Relaxed structures: In2GaAl5N8

In In2GaAl5N8, one In atom in 4 (site 1 of 2) was replaced by Sc, Ge or Y. All runs used one cell of 32 atoms, in which the atoms and the lattice relaxed.

In2GaAl5N8 (Cm), relaxed in r2SCAN+D3(BJ)-ATM:
{"group": "Cm", "cell": {"a": 11.818, "b": 3.201, "c": 11.183, "beta": 118.44}, "sites": [["Al", "2a", 0.0004, 0, 0.3236], ["Al", "2a", 0.0033, 0.5, 0.087], ["Al", "2a", 0.0079, 0, 0.8457], ["Al", "2a", 0.2443, 0.5, 0.5358], ["Al", "2a", 0.2517, 0.5, 0.0485], ["Ga", "2a", 0.2482, 0, 0.2864], ["In", "2a", 0.2583, 0, 0.7977], ["In", "2a", 0.4879, 0, 0.576], ["N", "2a", 0.1871, 0.5, 0.1759], ["N", "2a", 0.1873, 0.5, 0.6623], ["N", "2a", 0.1884, 0, 0.425], ["N", "2a", 0.1911, 0, 0.9445], ["N", "2a", 0.4248, 0.5, 0.6518], ["N", "2a", 0.4374, 0, 0.3646], ["N", "2a", 0.44, 0.5, 0.1325], ["N", "2a", 0.462, 0, 0.9029]]}

In2GaAl5N8 (Cm), relaxed in HSE06:
{"group": "Cm", "cell": {"a": 11.818, "b": 3.208, "c": 11.186, "beta": 118.42}, "sites": [["Al", "2a", 0.2487, 0, 0.9519], ["Al", "2a", 0.2558, 0, 0.4639], ["Al", "2a", 0.4921, 0.5, 0.1546], ["Al", "2a", 0.4969, 0, 0.9131], ["Al", "2a", 0.4999, 0.5, 0.6763], ["Ga", "2a", 0.2521, 0.5, 0.7137], ["In", "2a", 0.0116, 0.5, 0.4236], ["In", "2a", 0.2415, 0.5, 0.2024], ["N", "2a", 0.0383, 0.5, 0.0975], ["N", "2a", 0.0601, 0, 0.8675], ["N", "2a", 0.0627, 0.5, 0.6347], ["N", "2a", 0.0748, 0, 0.3489], ["N", "2a", 0.3087, 0.5, 0.056], ["N", "2a", 0.3117, 0.5, 0.5748], ["N", "2a", 0.3124, 0, 0.3368], ["N", "2a", 0.313, 0, 0.8241]]}

In2GaAl5N8 (Cm), relaxed in r2SCANh:
{"group": "Cm", "cell": {"a": 11.813, "b": 3.202, "c": 11.181, "beta": 118.44}, "sites": [["Al", "2a", 0.2484, 0, 0.9517], ["Al", "2a", 0.2557, 0, 0.464], ["Al", "2a", 0.4922, 0.5, 0.1544], ["Al", "2a", 0.4967, 0, 0.913], ["Al", "2a", 0.4998, 0.5, 0.6764], ["Ga", "2a", 0.2519, 0.5, 0.7137], ["In", "2a", 0.0119, 0.5, 0.4239], ["In", "2a", 0.2418, 0.5, 0.2024], ["N", "2a", 0.0383, 0.5, 0.0973], ["N", "2a", 0.06, 0, 0.8675], ["N", "2a", 0.0627, 0.5, 0.6351], ["N", "2a", 0.075, 0, 0.3485], ["N", "2a", 0.3088, 0.5, 0.0558], ["N", "2a", 0.3116, 0.5, 0.5749], ["N", "2a", 0.3126, 0, 0.3374], ["N", "2a", 0.3129, 0, 0.824]]}

Sc substituting for In (site 1 of 2) in In2GaAl5N8 (Cm), 1 in 4, relaxed in r2SCAN:
32
Lattice="5.909 -1.6006 -0.0137 0 -6.4026 0 -0.5492 -1.6007 -9.8481" pbc="T T T"
N 2.818 -6.4 -9.307
N 2.794 -3.204 -9.286
N 5.292 -8.003 -8.908
N 5.353 -4.802 -8.871
Al 4.46 -6.395 -8.335
Al 4.453 -3.209 -8.343
In 1.236 -6.403 -7.868
Sc 1.26 -3.201 -7.842
N 1.301 -4.764 -6.56
N 1.304 -1.638 -6.561
N 4.353 -6.403 -6.425
N 4.359 -3.2 -6.43
In 3.203 -8.005 -5.683
In 3.203 -4.8 -5.683
Al -0.028 -4.801 -5.283
Al -0.027 -1.601 -5.285
N 0.045 -6.403 -4.192
N 0.045 -3.201 -4.19
N 2.688 -4.801 -3.604
N 2.688 -1.602 -3.602
Al 1.727 -6.403 -3.189
Al 1.725 -3.201 -3.189
Ga 4.512 -8.005 -2.831
Ga 4.511 -4.8 -2.831
N 4.643 -6.402 -1.746
N 4.65 -3.201 -1.737
N 1.427 -6.401 -1.309
N 1.426 -3.203 -1.31
Al 0.434 -4.802 -0.858
Al 0.443 -1.601 -0.84
Al 3.209 -6.41 -0.477
Al 3.207 -3.194 -0.478

Sc substituting for In (site 1 of 2) in In2GaAl5N8 (Cm), 1 in 4, relaxed in PBEsol:
32
Lattice="5.9076 -1.6017 -0.0125 0.0001 -6.4064 0 -0.5511 -1.6016 -9.8493" pbc="T T T"
N 2.813 -6.403 -9.304
N 2.786 -3.206 -9.282
N 5.287 -8.008 -8.907
N 5.355 -4.805 -8.865
Al 4.457 -6.398 -8.33
Al 4.449 -3.212 -8.338
In 1.231 -6.407 -7.871
Sc 1.259 -3.203 -7.846
N 1.295 -4.764 -6.569
N 1.297 -1.642 -6.569
N 4.345 -6.408 -6.42
N 4.351 -3.202 -6.425
In 3.194 -8.01 -5.687
In 3.194 -4.803 -5.687
Al -0.032 -4.804 -5.279
Al -0.03 -1.602 -5.281
N 0.046 -6.407 -4.189
N 0.046 -3.203 -4.188
N 2.691 -4.803 -3.608
N 2.692 -1.603 -3.607
Al 1.729 -6.407 -3.192
Al 1.727 -3.203 -3.192
Ga 4.512 -8.011 -2.832
Ga 4.511 -4.802 -2.832
N 4.643 -6.406 -1.748
N 4.651 -3.204 -1.738
N 1.431 -6.405 -1.308
N 1.429 -3.205 -1.309
Al 0.438 -4.805 -0.86
Al 0.448 -1.602 -0.839
Al 3.21 -6.414 -0.474
Al 3.207 -3.195 -0.476

Sc substituting for In (site 1 of 2) in In2GaAl5N8 (Cm), 1 in 4, relaxed in r2SCAN+D3(BJ)-ATM:
32
Lattice="5.8949 -1.597 -0.0149 0 -6.3881 -0.0001 -0.5458 -1.5971 -9.8269" pbc="T T T"
N 2.813 -6.385 -9.288
N 2.789 -3.197 -9.268
N 5.281 -7.985 -8.891
N 5.342 -4.791 -8.853
Al 4.452 -6.38 -8.319
Al 4.444 -3.202 -8.326
In 1.235 -6.389 -7.852
Sc 1.26 -3.193 -7.826
N 1.3 -4.754 -6.546
N 1.302 -1.634 -6.546
N 4.345 -6.389 -6.413
N 4.35 -3.193 -6.419
In 3.197 -7.987 -5.67
In 3.197 -4.79 -5.671
Al -0.027 -4.791 -5.271
Al -0.025 -1.598 -5.273
N 0.045 -6.389 -4.183
N 0.044 -3.193 -4.181
N 2.681 -4.79 -3.596
N 2.682 -1.598 -3.595
Al 1.723 -6.389 -3.183
Al 1.72 -3.194 -3.182
Ga 4.502 -7.987 -2.826
Ga 4.5 -4.789 -2.825
N 4.632 -6.388 -1.744
N 4.639 -3.194 -1.734
N 1.424 -6.387 -1.306
N 1.423 -3.196 -1.307
Al 0.434 -4.791 -0.857
Al 0.443 -1.597 -0.838
Al 3.202 -6.396 -0.477
Al 3.199 -3.187 -0.479

Sc substituting for In (site 1 of 2) in In2GaAl5N8 (Cm), 1 in 4, relaxed in HSE06:
32
Lattice="5.8955 -1.6002 -0.0133 0 -6.401 -0.0002 -0.5487 -1.6005 -9.8346" pbc="T T T"
N 2.804 -6.398 -9.289
N 2.781 -3.204 -9.27
N 5.279 -8.001 -8.893
N 5.339 -4.801 -8.857
Al 4.446 -6.393 -8.322
Al 4.44 -3.209 -8.329
In 1.228 -6.402 -7.854
Sc 1.253 -3.2 -7.83
N 1.301 -4.765 -6.557
N 1.303 -1.637 -6.557
N 4.337 -6.402 -6.411
N 4.342 -3.2 -6.416
In 3.195 -8.003 -5.678
In 3.195 -4.8 -5.677
Al -0.025 -4.8 -5.277
Al -0.024 -1.601 -5.279
N 0.046 -6.402 -4.187
N 0.045 -3.2 -4.185
N 2.685 -4.799 -3.605
N 2.685 -1.601 -3.604
Al 1.726 -6.401 -3.186
Al 1.723 -3.2 -3.186
Ga 4.504 -8.003 -2.826
Ga 4.502 -4.799 -2.825
N 4.633 -6.401 -1.744
N 4.639 -3.201 -1.736
N 1.424 -6.4 -1.307
N 1.423 -3.202 -1.308
Al 0.434 -4.801 -0.856
Al 0.442 -1.6 -0.839
Al 3.204 -6.408 -0.474
Al 3.201 -3.194 -0.476

Sc substituting for In (site 1 of 2) in In2GaAl5N8 (Cm), 1 in 4, relaxed in r2SCANh:
32
Lattice="5.8931 -1.5976 -0.0143 0 -6.3905 -0.0001 -0.5467 -1.5978 -9.8271" pbc="T T T"
N 2.808 -6.388 -9.286
N 2.786 -3.198 -9.267
N 5.28 -7.988 -8.888
N 5.339 -4.793 -8.853
Al 4.448 -6.383 -8.318
Al 4.442 -3.203 -8.325
In 1.232 -6.391 -7.85
Sc 1.257 -3.195 -7.824
N 1.301 -4.758 -6.547
N 1.303 -1.633 -6.547
N 4.34 -6.391 -6.411
N 4.345 -3.194 -6.416
In 3.196 -7.989 -5.671
In 3.196 -4.792 -5.671
Al -0.026 -4.792 -5.272
Al -0.025 -1.598 -5.274
N 0.044 -6.391 -4.183
N 0.043 -3.195 -4.181
N 2.683 -4.792 -3.599
N 2.683 -1.599 -3.597
Al 1.724 -6.391 -3.183
Al 1.721 -3.195 -3.183
Ga 4.501 -7.99 -2.825
Ga 4.499 -4.791 -2.825
N 4.63 -6.39 -1.745
N 4.637 -3.196 -1.736
N 1.423 -6.389 -1.307
N 1.422 -3.197 -1.308
Al 0.433 -4.793 -0.856
Al 0.441 -1.598 -0.838
Al 3.201 -6.398 -0.476
Al 3.199 -3.188 -0.478

Ge substituting for In (site 1 of 2) in In2GaAl5N8 (Cm), 1 in 4, relaxed in r2SCAN:
32
Lattice="5.8939 -1.6015 0.0203 0.0004 -6.4045 0.0039 -0.6026 -1.5952 -9.7875" pbc="T T T"
N 2.784 -6.383 -9.228
N 2.62 -3.203 -9.078
N 5.212 -8.029 -8.816
N -0.52 -3.181 -8.757
Al 4.42 -6.409 -8.251
Al 4.384 -3.195 -8.187
In 1.185 -6.399 -7.799
Ge 1.151 -3.196 -7.808
N 1.258 -4.628 -6.646
N 1.241 -1.763 -6.648
N 4.358 -6.409 -6.38
N 4.3 -3.202 -6.319
In 3.131 -7.977 -5.647
In 3.134 -4.835 -5.641
Al -0.039 -4.775 -5.275
Al -0.056 -1.625 -5.272
N 0.076 -6.403 -4.211
N 0.042 -3.199 -4.153
N 2.677 -4.785 -3.528
N 2.672 -1.616 -3.543
Al 1.738 -6.403 -3.178
Al 1.713 -3.2 -3.15
Ga 4.497 -8.009 -2.81
Ga 4.484 -4.792 -2.765
N 4.62 -6.423 -1.692
N 4.635 -3.173 -1.65
N 1.43 -6.402 -1.284
N 1.402 -3.202 -1.266
Al 0.42 -4.817 -0.849
Al 0.454 -1.585 -0.836
Al 3.184 -6.395 -0.437
Al 3.155 -3.202 -0.442

Ge substituting for In (site 1 of 2) in In2GaAl5N8 (Cm), 1 in 4, relaxed in PBEsol:
32
Lattice="5.8958 -1.6039 0.0241 0.0007 -6.4133 0.0037 -0.6091 -1.5977 -9.7921" pbc="T T T"
N 2.773 -6.391 -9.228
N 2.616 -3.209 -9.082
N 5.202 -8.038 -8.816
N -0.529 -3.188 -8.759
Al 4.41 -6.416 -8.245
Al 4.378 -3.202 -8.191
In 1.173 -6.409 -7.806
Ge 1.148 -3.202 -7.811
N 1.253 -4.644 -6.646
N 1.245 -1.759 -6.649
N 4.338 -6.416 -6.367
N 4.303 -3.208 -6.318
In 3.13 -7.999 -5.65
In 3.128 -4.831 -5.644
Al -0.047 -4.784 -5.269
Al -0.054 -1.625 -5.268
N 0.075 -6.412 -4.208
N 0.04 -3.203 -4.152
N 2.676 -1.616 -3.552
N 2.68 -4.793 -3.536
Al 1.738 -6.411 -3.179
Al 1.714 -3.204 -3.156
Ga 4.499 -8.021 -2.81
Ga 4.486 -4.799 -2.765
N 4.622 -6.431 -1.695
N 4.636 -3.178 -1.652
N 1.433 -6.411 -1.283
N 1.404 -3.206 -1.269
Al 0.424 -4.823 -0.852
Al 0.455 -1.588 -0.838
Al 3.187 -6.406 -0.434
Al 3.155 -3.206 -0.441

Ge substituting for In (site 1 of 2) in In2GaAl5N8 (Cm), 1 in 4, relaxed in r2SCAN+D3(BJ)-ATM:
32
Lattice="5.8799 -1.598 0.0196 0.0003 -6.3906 0.0034 -0.6003 -1.5925 -9.7656" pbc="T T T"
N 2.777 -6.369 -9.209
N 2.614 -3.197 -9.057
N 5.199 -8.014 -8.798
N -0.518 -3.175 -8.738
Al 4.411 -6.396 -8.236
Al 4.373 -3.19 -8.168
In 1.183 -6.384 -7.782
Ge 1.149 -3.19 -7.791
N 1.259 -4.618 -6.632
N 1.235 -1.76 -6.634
N 4.354 -6.398 -6.37
N 4.285 -3.196 -6.303
In 3.121 -7.957 -5.635
In 3.13 -4.831 -5.626
Al -0.035 -4.766 -5.263
Al -0.058 -1.621 -5.26
N 0.077 -6.39 -4.202
N 0.04 -3.192 -4.144
N 2.67 -4.773 -3.518
N 2.666 -1.613 -3.535
Al 1.735 -6.389 -3.173
Al 1.708 -3.192 -3.143
Ga 4.488 -7.992 -2.806
Ga 4.474 -4.781 -2.759
N 4.61 -6.409 -1.69
N 4.625 -3.165 -1.646
N 1.428 -6.389 -1.282
N 1.398 -3.194 -1.263
Al 0.421 -4.808 -0.848
Al 0.454 -1.581 -0.835
Al 3.177 -6.382 -0.437
Al 3.146 -3.194 -0.442

Ge substituting for In (site 1 of 2) in In2GaAl5N8 (Cm), 1 in 4, relaxed in HSE06:
32
Lattice="5.8789 -1.602 0.02 0.0011 -6.404 0.0035 -0.6006 -1.5955 -9.7728" pbc="T T T"
N 2.771 -6.382 -9.209
N 2.609 -3.204 -9.06
N 5.198 -8.03 -8.801
N -0.514 -3.182 -8.74
Al 4.408 -6.411 -8.235
Al 4.373 -3.197 -8.173
In 1.178 -6.398 -7.787
Ge 1.149 -3.197 -7.797
N 1.257 -4.63 -6.645
N 1.242 -1.761 -6.647
N 4.336 -6.41 -6.363
N 4.283 -3.203 -6.305
In 3.123 -7.981 -5.64
In 3.126 -4.832 -5.634
Al -0.035 -4.777 -5.269
Al -0.051 -1.624 -5.266
N 0.073 -6.402 -4.203
N 0.042 -3.198 -4.149
N 2.674 -4.784 -3.529
N 2.669 -1.616 -3.545
Al 1.737 -6.402 -3.178
Al 1.711 -3.2 -3.148
Ga 4.488 -8.009 -2.803
Ga 4.476 -4.792 -2.76
N 4.609 -6.422 -1.691
N 4.625 -3.173 -1.648
N 1.429 -6.402 -1.283
N 1.399 -3.202 -1.264
Al 0.421 -4.818 -0.848
Al 0.455 -1.585 -0.834
Al 3.179 -6.394 -0.435
Al 3.148 -3.203 -0.441

Y substituting for In (site 1 of 2) in In2GaAl5N8 (Cm), 1 in 4, relaxed in r2SCAN:
32
Lattice="5.9377 -1.6082 -0.0119 0.0004 -6.431 0.0004 -0.5546 -1.6072 -9.9155" pbc="T T T"
N 2.798 -6.438 -9.37
N 2.857 -3.208 -9.438
N 5.325 -8.031 -8.971
N 5.286 -4.833 -8.991
Al 4.447 -6.431 -8.408
Al 4.463 -3.216 -8.443
In 1.227 -6.43 -7.893
Y 1.263 -3.218 -7.885
N 4.417 -6.432 -6.477
N 1.349 -4.868 -6.511
N 4.381 -3.213 -6.496
N 1.331 -1.565 -6.512
In 3.251 -8.024 -5.697
In 3.264 -4.837 -5.697
Al -0.014 -4.842 -5.289
Al -0.035 -1.588 -5.295
N 0.019 -6.432 -4.187
N 0.042 -3.214 -4.221
N 2.7 -4.825 -3.62
N 2.7 -1.605 -3.615
Al 1.726 -6.431 -3.209
Al 1.736 -3.214 -3.211
Ga 4.531 -4.826 -2.858
Ga 4.521 -8.035 -2.831
N 4.669 -6.417 -1.76
N 4.663 -3.228 -1.776
N 1.42 -6.431 -1.323
N 1.432 -3.215 -1.325
Al 0.437 -4.818 -0.868
Al 0.418 -1.613 -0.876
Al 3.218 -6.431 -0.511
Al 3.237 -3.215 -0.503

Y substituting for In (site 1 of 2) in In2GaAl5N8 (Cm), 1 in 4, relaxed in PBEsol:
32
Lattice="5.937 -1.609 -0.0099 0.0005 -6.4344 0.0003 -0.5578 -1.6081 -9.9134" pbc="T T T"
N 2.791 -6.441 -9.364
N 2.848 -3.21 -9.43
N 5.318 -8.035 -8.965
N 5.286 -4.836 -8.982
Al 4.442 -6.434 -8.399
Al 4.459 -3.218 -8.433
In 1.22 -6.433 -7.896
Y 1.259 -3.22 -7.885
N 4.409 -6.436 -6.468
N 1.342 -4.868 -6.518
N 4.375 -3.215 -6.488
N 1.325 -1.568 -6.519
In 3.242 -8.029 -5.7
In 3.255 -4.84 -5.7
Al -0.018 -4.844 -5.283
Al -0.039 -1.589 -5.29
N 0.02 -6.435 -4.182
N 0.044 -3.215 -4.217
N 2.704 -4.828 -3.624
N 2.704 -1.606 -3.619
Al 1.729 -6.435 -3.212
Al 1.738 -3.216 -3.213
Ga 4.533 -4.828 -2.858
Ga 4.521 -8.04 -2.83
N 4.669 -6.42 -1.76
N 4.664 -3.23 -1.775
N 1.423 -6.434 -1.322
N 1.436 -3.217 -1.323
Al 0.44 -4.82 -0.868
Al 0.424 -1.614 -0.875
Al 3.217 -6.434 -0.508
Al 3.237 -3.218 -0.499

Y substituting for In (site 1 of 2) in In2GaAl5N8 (Cm), 1 in 4, relaxed in r2SCAN+D3(BJ)-ATM:
32
Lattice="5.9235 -1.6045 -0.0128 0.0005 -6.4164 0.0004 -0.5516 -1.6035 -9.8939" pbc="T T T"
N 2.792 -6.423 -9.351
N 2.851 -3.2 -9.419
N 5.313 -8.012 -8.953
N 5.275 -4.822 -8.973
Al 4.438 -6.416 -8.391
Al 4.454 -3.209 -8.425
In 1.225 -6.415 -7.877
Y 1.262 -3.211 -7.868
N 4.41 -6.418 -6.465
N 1.348 -4.858 -6.495
N 4.373 -3.206 -6.485
N 1.33 -1.561 -6.497
In 3.246 -8.006 -5.684
In 3.259 -4.826 -5.684
Al -0.013 -4.831 -5.277
Al -0.034 -1.585 -5.283
N 0.018 -6.417 -4.177
N 0.042 -3.206 -4.211
N 2.693 -4.814 -3.612
N 2.693 -1.601 -3.608
Al 1.722 -6.417 -3.203
Al 1.731 -3.207 -3.205
Ga 4.521 -4.815 -2.852
Ga 4.51 -8.017 -2.825
N 4.658 -6.402 -1.757
N 4.652 -3.221 -1.773
N 1.417 -6.416 -1.321
N 1.428 -3.208 -1.322
Al 0.436 -4.807 -0.866
Al 0.418 -1.61 -0.874
Al 3.209 -6.416 -0.511
Al 3.229 -3.208 -0.503

Y substituting for In (site 1 of 2) in In2GaAl5N8 (Cm), 1 in 4, relaxed in HSE06:
32
Lattice="5.9242 -1.6078 -0.0113 0.0004 -6.4295 0.0004 -0.5543 -1.6068 -9.8997" pbc="T T T"
N 2.844 -3.207 -9.419
N 2.784 -6.436 -9.35
N 5.312 -8.029 -8.952
N 5.272 -4.832 -8.974
Al 4.433 -6.43 -8.392
Al 4.45 -3.214 -8.426
In 1.219 -6.429 -7.878
Y 1.256 -3.218 -7.872
N 4.399 -6.431 -6.46
N 1.346 -4.867 -6.508
N 4.363 -3.212 -6.48
N 1.329 -1.566 -6.51
In 3.24 -8.022 -5.691
In 3.254 -4.836 -5.691
Al -0.012 -4.841 -5.282
Al -0.032 -1.588 -5.288
N 0.021 -6.43 -4.181
N 0.043 -3.213 -4.215
N 2.697 -4.824 -3.62
N 2.697 -1.604 -3.616
Al 1.726 -6.43 -3.205
Al 1.735 -3.214 -3.207
Ga 4.524 -4.825 -2.852
Ga 4.513 -8.033 -2.825
N 4.659 -6.416 -1.757
N 4.653 -3.227 -1.774
N 1.418 -6.429 -1.321
N 1.43 -3.215 -1.322
Al 0.437 -4.816 -0.864
Al 0.419 -1.613 -0.874
Al 3.213 -6.429 -0.508
Al 3.233 -3.215 -0.499

Y substituting for In (site 1 of 2) in In2GaAl5N8 (Cm), 1 in 4, relaxed in r2SCANh:
32
Lattice="5.9217 -1.6051 -0.0122 0.0004 -6.4189 0.0004 -0.5525 -1.6041 -9.8939" pbc="T T T"
N 2.848 -3.201 -9.418
N 2.787 -6.426 -9.348
N 5.271 -4.824 -8.972
N 5.313 -8.015 -8.95
Al 4.435 -6.419 -8.39
Al 4.451 -3.209 -8.424
In 1.223 -6.418 -7.874
Y 1.26 -3.213 -7.867
N 4.403 -6.42 -6.462
N 1.348 -4.861 -6.497
N 4.366 -3.207 -6.481
N 1.33 -1.561 -6.499
In 3.243 -8.008 -5.685
In 3.257 -4.828 -5.685
Al -0.012 -4.833 -5.278
Al -0.033 -1.585 -5.284
N 0.018 -6.42 -4.177
N 0.041 -3.208 -4.211
N 2.695 -4.816 -3.614
N 2.695 -1.601 -3.61
Al 1.723 -6.419 -3.203
Al 1.732 -3.208 -3.205
Ga 4.52 -4.817 -2.851
Ga 4.509 -8.02 -2.825
N 4.656 -6.405 -1.758
N 4.65 -3.222 -1.774
N 1.416 -6.419 -1.321
N 1.428 -3.209 -1.322
Al 0.436 -4.808 -0.865
Al 0.417 -1.61 -0.874
Al 3.21 -6.418 -0.51
Al 3.229 -3.21 -0.502
